Tetragonal CsBaAs from first principles

This crystal was modelled from CsBaP (P4/nmm) by replacing P by As.

Method
r2SCAN: meta-GGA DFT (VASP), gave the structure
HSE06: hybrid DFT (VASP), at the r2SCAN geometry

Computing times, on virtual CPUs of a shared Intel Xeon server
Method | k-points | One run
r2SCAN (VASP) | 5×5×3 | not given
r2SCAN+D3(BJ) (GPAW) | 5×5×3 | 1.9 min on 2 CPUs
r2SCAN0 (VASP) | 3×3×2 | not given
HSE06 (VASP) | 3×3×2 | not given
One run is the wall time to compute the 6-atom cell from scratch, at fixed geometry with those k-points, plus any analysis of its bands, orbitals and charges, which differs between methods.

A mobility here is the drift mobility that phonons alone allow, with no impurities, defects or alloy disorder; a Hall mobility can be 0.6 to 2 times that. It is from the Boltzmann equation at the r2SCAN geometry, with bands fitted to a separate HSE06 run and spin–orbit coupling added. The phonons and couplings are PBEsol's, as the program for them takes no meta-GGA. The phonons are adjusted to match the speeds of sound and zone-centre vibrations of r2SCAN (VASP), and PBEsol's permittivity is lowered by a rule tuned to measured ones. In tests with r2SCAN the mobility was 0.7 to 1.2 times the highest measured one for the purest crystals (Si, Ge, GaAs and InP). Across 33 crystals this ratio was typically 1.3, as it was with PBEsol, and between 0.8 and 5 in four cases out of five. A change of under about 10% can be numerical.

Structure
{"space_group": "P4/nmm (No. 129, origin choice 1)", "abc_angstrom": [5.796, 5.796, 8.307], "angles": [90, 90, 90], "sites": [["As", "2c", 0.5, 0, 0.3013], ["Cs", "2a", 0, 0, 0], ["Ba", "2b", 0, 0, 0.5]]}

Properties
Property | r2SCAN | HSE06
Band gap (eV) | 1.06 | 1.34
Formation energy (eV/atom) | −0.963 | n/a
Volume per atom (Å³) | 46.52 | n/a
Electron mobility at 300 K (mean over directions), in cm²/(V s) | 134 | n/a

In r2SCAN the gap is nearly direct; the valence edge is mainly As p; the conduction edge is mainly As s and Cs s. r2SCAN0 typically makes a semiconductor's gap 0.7 eV too wide. The hybrid r2SCAN0 in the program VASP disagrees on the band gap, giving 2.12 eV. HLE16 in the program VASP disagrees on the band gap, giving 1.97 eV.

Stability
At 0 K, r2SCAN finds no imaginary vibration at the zone centre.